Relaxed structures: SnC

Biaxial strain was applied to SnC in the (0001) plane. Positive strain is tensile. The atoms and the rest of the lattice relaxed, so that the only stress is the imposed one.

SnC (P3m1), +0.8% biaxial strain in the (0001) plane, relaxed in r2SCAN:
{"group": "P3m1", "cell": {"a": 3.596, "c": 29.074}, "sites": [["C", "1a", 0, 0, 0.0751], ["C", "1a", 0, 0, 0.2751], ["C", "1a", 0, 0, 0.4751], ["C", "1a", 0, 0, 0.6752], ["C", "1b", "1/3", "2/3", 0.1753], ["C", "1b", "1/3", "2/3", 0.5753], ["C", "1b", "1/3", "2/3", 0.8753], ["C", "1c", "2/3", "1/3", 0.3753], ["C", "1c", "2/3", "1/3", 0.7751], ["C", "1c", "2/3", "1/3", 0.9751], ["Sn", "1a", 0, 0, 0.1998], ["Sn", "1a", 0, 0, 0.3998], ["Sn", "1a", 0, 0, 0.5998], ["Sn", "1a", 0, 0, 0.9998], ["Sn", "1b", "1/3", "2/3", 0.0998], ["Sn", "1b", "1/3", "2/3", 0.4999], ["Sn", "1b", "1/3", "2/3", 0.7998], ["Sn", "1c", "2/3", "1/3", 0.2998], ["Sn", "1c", "2/3", "1/3", 0.6998], ["Sn", "1c", "2/3", "1/3", 0.8998]]}

SnC (P3m1), +0.8% biaxial strain in the (0001) plane, relaxed in PBEsol:
{"group": "P3m1", "cell": {"a": 3.585, "c": 28.98}, "sites": [["C", "1a", 0, 0, 0.0751], ["C", "1a", 0, 0, 0.2751], ["C", "1a", 0, 0, 0.4751], ["C", "1a", 0, 0, 0.6752], ["C", "1b", "1/3", "2/3", 0.1753], ["C", "1b", "1/3", "2/3", 0.5753], ["C", "1b", "1/3", "2/3", 0.8753], ["C", "1c", "2/3", "1/3", 0.3753], ["C", "1c", "2/3", "1/3", 0.7751], ["C", "1c", "2/3", "1/3", 0.9752], ["Sn", "1a", 0, 0, 0.1998], ["Sn", "1a", 0, 0, 0.3998], ["Sn", "1a", 0, 0, 0.5998], ["Sn", "1a", 0, 0, 0.9998], ["Sn", "1b", "1/3", "2/3", 0.0998], ["Sn", "1b", "1/3", "2/3", 0.4998], ["Sn", "1b", "1/3", "2/3", 0.7998], ["Sn", "1c", "2/3", "1/3", 0.2998], ["Sn", "1c", "2/3", "1/3", 0.6998], ["Sn", "1c", "2/3", "1/3", 0.8998]]}

SnC (P3m1), +1.6% biaxial strain in the (0001) plane, relaxed in r2SCAN:
{"group": "P3m1", "cell": {"a": 3.624, "c": 28.996}, "sites": [["C", "1a", 0, 0, 0.0752], ["C", "1a", 0, 0, 0.2752], ["C", "1a", 0, 0, 0.4752], ["C", "1a", 0, 0, 0.6753], ["C", "1b", "1/3", "2/3", 0.1754], ["C", "1b", "1/3", "2/3", 0.5754], ["C", "1b", "1/3", "2/3", 0.8754], ["C", "1c", "2/3", "1/3", 0.3754], ["C", "1c", "2/3", "1/3", 0.7752], ["C", "1c", "2/3", "1/3", 0.9753], ["Sn", "1a", 0, 0, 0.1997], ["Sn", "1a", 0, 0, 0.3997], ["Sn", "1a", 0, 0, 0.5997], ["Sn", "1a", 0, 0, 0.9996], ["Sn", "1b", "1/3", "2/3", 0.0997], ["Sn", "1b", "1/3", "2/3", 0.4997], ["Sn", "1b", "1/3", "2/3", 0.7997], ["Sn", "1c", "2/3", "1/3", 0.2997], ["Sn", "1c", "2/3", "1/3", 0.6997], ["Sn", "1c", "2/3", "1/3", 0.8997]]}

SnC (P3m1), +1.6% biaxial strain in the (0001) plane, relaxed in PBEsol:
{"group": "P3m1", "cell": {"a": 3.614, "c": 28.896}, "sites": [["C", "1a", 0, 0, 0.0752], ["C", "1a", 0, 0, 0.2752], ["C", "1a", 0, 0, 0.4752], ["C", "1a", 0, 0, 0.6753], ["C", "1b", "1/3", "2/3", 0.1754], ["C", "1b", "1/3", "2/3", 0.5755], ["C", "1b", "1/3", "2/3", 0.8754], ["C", "1c", "2/3", "1/3", 0.3754], ["C", "1c", "2/3", "1/3", 0.7752], ["C", "1c", "2/3", "1/3", 0.9753], ["Sn", "1a", 0, 0, 0.1997], ["Sn", "1a", 0, 0, 0.3997], ["Sn", "1a", 0, 0, 0.5997], ["Sn", "1a", 0, 0, 0.9996], ["Sn", "1b", "1/3", "2/3", 0.0997], ["Sn", "1b", "1/3", "2/3", 0.4997], ["Sn", "1b", "1/3", "2/3", 0.7997], ["Sn", "1c", "2/3", "1/3", 0.2997], ["Sn", "1c", "2/3", "1/3", 0.6996], ["Sn", "1c", "2/3", "1/3", 0.8997]]}

SnC (P3m1), +2.4% biaxial strain in the (0001) plane, relaxed in r2SCAN:
{"group": "P3m1", "cell": {"a": 3.653, "c": 28.921}, "sites": [["C", "1a", 0, 0, 0.0753], ["C", "1a", 0, 0, 0.2753], ["C", "1a", 0, 0, 0.4754], ["C", "1a", 0, 0, 0.6754], ["C", "1b", "1/3", "2/3", 0.1755], ["C", "1b", "1/3", "2/3", 0.5756], ["C", "1b", "1/3", "2/3", 0.8756], ["C", "1c", "2/3", "1/3", 0.3755], ["C", "1c", "2/3", "1/3", 0.7753], ["C", "1c", "2/3", "1/3", 0.9754], ["Sn", "1a", 0, 0, 0.1995], ["Sn", "1a", 0, 0, 0.3996], ["Sn", "1a", 0, 0, 0.5996], ["Sn", "1a", 0, 0, 0.9995], ["Sn", "1b", "1/3", "2/3", 0.0996], ["Sn", "1b", "1/3", "2/3", 0.4996], ["Sn", "1b", "1/3", "2/3", 0.7996], ["Sn", "1c", "2/3", "1/3", 0.2996], ["Sn", "1c", "2/3", "1/3", 0.6995], ["Sn", "1c", "2/3", "1/3", 0.8996]]}

SnC (P3m1), +2.4% biaxial strain in the (0001) plane, relaxed in PBEsol:
{"group": "P3m1", "cell": {"a": 3.642, "c": 28.816}, "sites": [["C", "1a", 0, 0, 0.0754], ["C", "1a", 0, 0, 0.2754], ["C", "1a", 0, 0, 0.4754], ["C", "1a", 0, 0, 0.6754], ["C", "1b", "1/3", "2/3", 0.1756], ["C", "1b", "1/3", "2/3", 0.5756], ["C", "1b", "1/3", "2/3", 0.8756], ["C", "1c", "2/3", "1/3", 0.3756], ["C", "1c", "2/3", "1/3", 0.7754], ["C", "1c", "2/3", "1/3", 0.9754], ["Sn", "1a", 0, 0, 0.1995], ["Sn", "1a", 0, 0, 0.3995], ["Sn", "1a", 0, 0, 0.5996], ["Sn", "1a", 0, 0, 0.9995], ["Sn", "1b", "1/3", "2/3", 0.0995], ["Sn", "1b", "1/3", "2/3", 0.4996], ["Sn", "1b", "1/3", "2/3", 0.7996], ["Sn", "1c", "2/3", "1/3", 0.2995], ["Sn", "1c", "2/3", "1/3", 0.6995], ["Sn", "1c", "2/3", "1/3", 0.8995]]}

SnC (P3m1), +2.4% biaxial strain in the (0001) plane, other dimensions held, relaxed in r2SCAN:
{"group": "P3m1", "cell": {"a": 3.653, "c": 29.155}, "sites": [["C", "1a", 0, 0, 0.0752], ["C", "1a", 0, 0, 0.2752], ["C", "1a", 0, 0, 0.4752], ["C", "1a", 0, 0, 0.6753], ["C", "1b", "1/3", "2/3", 0.1754], ["C", "1b", "1/3", "2/3", 0.5754], ["C", "1b", "1/3", "2/3", 0.8754], ["C", "1c", "2/3", "1/3", 0.3754], ["C", "1c", "2/3", "1/3", 0.7752], ["C", "1c", "2/3", "1/3", 0.9753], ["Sn", "1a", 0, 0, 0.1997], ["Sn", "1a", 0, 0, 0.3997], ["Sn", "1a", 0, 0, 0.5997], ["Sn", "1a", 0, 0, 0.9996], ["Sn", "1b", "1/3", "2/3", 0.0997], ["Sn", "1b", "1/3", "2/3", 0.4997], ["Sn", "1b", "1/3", "2/3", 0.7997], ["Sn", "1c", "2/3", "1/3", 0.2997], ["Sn", "1c", "2/3", "1/3", 0.6997], ["Sn", "1c", "2/3", "1/3", 0.8997]]}

SnC (P3m1), +2.4% biaxial strain in the (0001) plane, other dimensions held, relaxed in PBEsol:
{"group": "P3m1", "cell": {"a": 3.642, "c": 29.066}, "sites": [["C", "1a", 0, 0, 0.0752], ["C", "1a", 0, 0, 0.2752], ["C", "1a", 0, 0, 0.4752], ["C", "1a", 0, 0, 0.6753], ["C", "1b", "1/3", "2/3", 0.1754], ["C", "1b", "1/3", "2/3", 0.5755], ["C", "1b", "1/3", "2/3", 0.8755], ["C", "1c", "2/3", "1/3", 0.3754], ["C", "1c", "2/3", "1/3", 0.7752], ["C", "1c", "2/3", "1/3", 0.9753], ["Sn", "1a", 0, 0, 0.1997], ["Sn", "1a", 0, 0, 0.3997], ["Sn", "1a", 0, 0, 0.5997], ["Sn", "1a", 0, 0, 0.9996], ["Sn", "1b", "1/3", "2/3", 0.0997], ["Sn", "1b", "1/3", "2/3", 0.4997], ["Sn", "1b", "1/3", "2/3", 0.7997], ["Sn", "1c", "2/3", "1/3", 0.2997], ["Sn", "1c", "2/3", "1/3", 0.6996], ["Sn", "1c", "2/3", "1/3", 0.8997]]}
